Relaxed structures: Ta5W4Zn

Films of Ta5W4Zn with (101) faces were cut to different thicknesses. Each has the bulk's composition, and bare surfaces. Indices refer to the conventional cell of the ordered crystal (P4/mmm). On the cubic axes of the simpler crystal in which Zn and W aren't told apart, (101) is of the type {510}. The in-plane lattice was held at the bulk's, and all atoms relaxed.

Ta5W4Zn (P4/mmm), relaxed in PBEsol:
{"group": "P4/mmm", "cell": {"a": 3.235, "c": 15.637}, "sites": [["Ta", "1a", 0, 0, 0], ["Ta", "2g", 0, 0, 0.2041], ["Ta", "2g", 0, 0, 0.4035], ["W", "2h", 0.5, 0.5, 0.1015], ["W", "2h", 0.5, 0.5, 0.3067], ["Zn", "1d", 0.5, 0.5, 0.5]]}

The (101) surface of Ta5W4Zn (P4/mmm), 6.3 Å film, relaxed in r2SCAN:
20
Lattice="16.0769 0 0 0 3.252 0 0 0 18.7246" pbc="T T F"
Ta 9.277 0 6.678
W 1.517 1.626 6.752
Ta 12.293 0 7.107
W 4.03 1.626 7.2
Ta 15.524 0 7.78
Zn 7.434 1.626 7.844
W 10.398 1.626 8.316
Ta 2.365 0 8.654
Ta 5.421 0 8.868
W 13.596 1.626 8.858
Ta 8.676 0 9.857
W 0.501 1.626 9.866
Ta 11.733 0 10.07
W 3.7 1.626 10.408
Ta 14.65 0 10.945
Zn 6.663 1.626 10.88
W 10.067 1.626 11.524
Ta 1.804 0 11.618
Ta 4.82 0 12.046
W 12.58 1.626 11.972

The (101) surface of Ta5W4Zn (P4/mmm), 6.3 Å film, relaxed in PBEsol:
20
Lattice="15.9684 0 0 0 3.2351 0 0 0 18.7246" pbc="T T F"
Ta 9.362 0 6.532
W 1.518 1.618 6.81
Ta 12.15 0 7.057
W 4.06 1.618 7.275
Zn 7.418 1.618 7.709
Ta 15.422 0 7.806
W 10.279 1.618 8.291
Ta 2.379 0 8.695
Ta 5.461 0 8.917
W 13.5 1.618 8.854
Ta 8.541 0 9.808
W 0.502 1.618 9.871
Ta 11.623 0 10.03
W 3.723 1.618 10.433
Ta 14.548 0 10.918
Zn 6.584 1.618 11.015
W 9.943 1.618 11.449
Ta 1.852 0 11.668
W 12.484 1.618 11.915
Ta 4.64 0 12.192

The (101) surface of Ta5W4Zn (P4/mmm), 9.5 Å film, relaxed in r2SCAN:
30
Lattice="16.0769 0 0 0 3.252 0 0 0 21.8926" pbc="T T F"
Ta 9.167 0 6.707
W 1.582 1.626 6.787
Ta 12.358 0 7.209
W 4.094 1.626 7.249
Zn 7.105 1.626 7.419
Ta 15.597 0 7.761
W 10.457 1.626 8.274
Ta 2.473 0 8.709
W 13.609 1.626 8.905
Ta 5.48 0 8.991
Ta 8.488 0 9.485
W 0.571 1.626 9.772
Ta 11.641 0 10.182
W 3.804 1.626 10.492
Ta 14.757 0 10.946
Zn 6.719 1.626 10.946
W 9.633 1.626 11.4
Ta 1.797 0 11.711
W 12.867 1.626 12.121
Ta 4.949 0 12.408
Ta 7.958 0 12.901
W 15.905 1.626 12.987
Ta 10.964 0 13.183
W 2.981 1.626 13.619
Ta 13.917 0 14.132
Zn 6.333 1.626 14.474
W 9.344 1.626 14.643
Ta 1.08 0 14.683
W 11.855 1.626 15.106
Ta 4.27 0 15.186

The (101) surface of Ta5W4Zn (P4/mmm), 9.5 Å film, relaxed in PBEsol:
30
Lattice="15.9684 0 0 0 3.2351 0 0 0 21.8926" pbc="T T F"
Ta 9.107 0 6.721
W 1.551 1.618 6.816
Ta 12.273 0 7.222
W 4.084 1.618 7.285
Zn 7.032 1.618 7.393
Ta 15.481 0 7.773
W 10.385 1.618 8.288
Ta 2.459 0 8.726
W 13.517 1.618 8.924
Ta 5.462 0 9.004
Ta 8.422 0 9.477
W 0.567 1.618 9.778
Ta 11.557 0 10.184
W 3.784 1.618 10.497
Ta 14.658 0 10.946
Zn 6.673 1.618 10.946
W 9.563 1.618 11.395
Ta 1.789 0 11.708
W 12.78 1.618 12.114
Ta 4.925 0 12.415
Ta 7.885 0 12.889
W 15.798 1.618 12.969
Ta 10.888 0 13.167
W 2.962 1.618 13.604
Ta 13.834 0 14.12
Zn 6.315 1.618 14.5
W 9.263 1.618 14.608
Ta 1.074 0 14.671
W 11.796 1.618 15.077
Ta 4.24 0 15.171

The (101) surface of Ta5W4Zn (P4/mmm), 12.7 Å film, relaxed in r2SCAN:
40
Lattice="16.0769 0 0 0 3.252 0 0 0 25.0607" pbc="T T F"
Ta 9.198 0 6.706
W 1.516 1.626 6.772
W 4.071 1.626 7.206
Ta 12.356 0 7.254
Zn 7.132 1.626 7.373
Ta 15.571 0 7.758
W 10.463 1.626 8.296
Ta 2.449 0 8.67
Ta 5.475 0 8.878
W 13.597 1.626 8.943
Ta 8.503 0 9.46
W 0.566 1.626 9.757
Ta 11.62 0 10.257
W 3.79 1.626 10.43
Zn 6.676 1.626 10.813
Ta 14.758 0 10.956
W 9.651 1.626 11.446
Ta 1.837 0 11.726
W 12.858 1.626 12.156
Ta 4.925 0 12.299
Ta 7.853 0 12.762
W 15.996 1.626 12.905
Ta 10.94 0 13.335
W 3.127 1.626 13.614
Ta 14.096 0 14.104
Zn 6.101 1.626 14.248
W 8.987 1.626 14.63
Ta 1.157 0 14.803
W 12.212 1.626 15.303
Ta 4.275 0 15.6
W 15.257 1.626 16.117
Ta 7.302 0 16.182
Ta 10.328 0 16.391
W 2.315 1.626 16.765
Ta 13.284 0 17.303
Zn 5.646 1.626 17.688
Ta 0.421 0 17.806
W 8.706 1.626 17.854
W 11.262 1.626 18.288
Ta 3.58 0 18.354

The (101) surface of Ta5W4Zn (P4/mmm), 12.7 Å film, relaxed in PBEsol:
40
Lattice="15.9684 0 0 0 3.2351 0 0 0 25.0607" pbc="T T F"
Ta 9.143 0 6.729
W 1.48 1.618 6.809
Ta 12.27 0 7.275
W 4.063 1.618 7.253
Zn 7.062 1.618 7.344
Ta 15.455 0 7.775
W 10.391 1.618 8.323
Ta 2.436 0 8.691
Ta 5.466 0 8.892
W 13.505 1.618 8.971
Ta 8.437 0 9.467
W 0.564 1.618 9.775
Ta 11.538 0 10.269
W 3.769 1.618 10.444
Zn 6.631 1.618 10.825
Ta 14.656 0 10.965
W 9.579 1.618 11.453
Ta 1.828 0 11.731
W 12.769 1.618 12.163
Ta 4.899 0 12.303
Ta 7.792 0 12.757
W 15.89 1.618 12.898
Ta 10.863 0 13.33
W 3.112 1.618 13.607
Ta 14.004 0 14.095
Zn 6.06 1.618 14.236
W 8.923 1.618 14.617
Ta 1.154 0 14.792
W 12.127 1.618 15.286
Ta 4.254 0 15.593
W 15.155 1.618 16.09
Ta 7.226 0 16.169
Ta 10.256 0 16.37
W 2.3 1.618 16.737
Ta 13.205 0 17.286
Zn 5.629 1.618 17.717
Ta 0.421 0 17.786
W 8.628 1.618 17.808
Ta 3.549 0 18.332
W 11.212 1.618 18.251
